Relaxed structures: In2GaSb3

In In2GaSb3, every Sb atom was replaced by N, P, As or Bi. Each began in the structure of In2GaSb3, and the atoms and the lattice relaxed within its symmetry.

In2GaN3 (Imm2), relaxed in PBEsol:
{"group": "Imm2", "cell": {"a": 3.394, "b": 10.235, "c": 4.837}, "sites": [["Ga", "2a", 0, 0, 0.998], ["In", "4d", 0, 0.3362, 0.999], ["N", "2b", 0, 0.5, 0.7158], ["N", "4d", 0, 0.1561, 0.7691]]}

In2GaAs3 (Imm2), relaxed in PBEsol:
{"group": "Imm2", "cell": {"a": 4.195, "b": 12.601, "c": 5.956}, "sites": [["As", "2b", 0, 0.5, 0.2746], ["As", "4d", 0, 0.1594, 0.2369], ["Ga", "2a", 0, 0, 0.0011], ["In", "4d", 0, 0.3359, 0.0002]]}

In2GaAs3 (Imm2), held on the lattice of In2GaSb3, relaxed in PBEsol:
{"group": "Imm2", "cell": {"a": 4.523, "b": 13.538, "c": 6.373}, "sites": [["As", "2b", 0, 0.5, 0.728], ["As", "4d", 0, 0.16, 0.7615], ["Ga", "2a", 0, 0, 0.9951], ["In", "4d", 0, 0.3361, 0.0019]]}
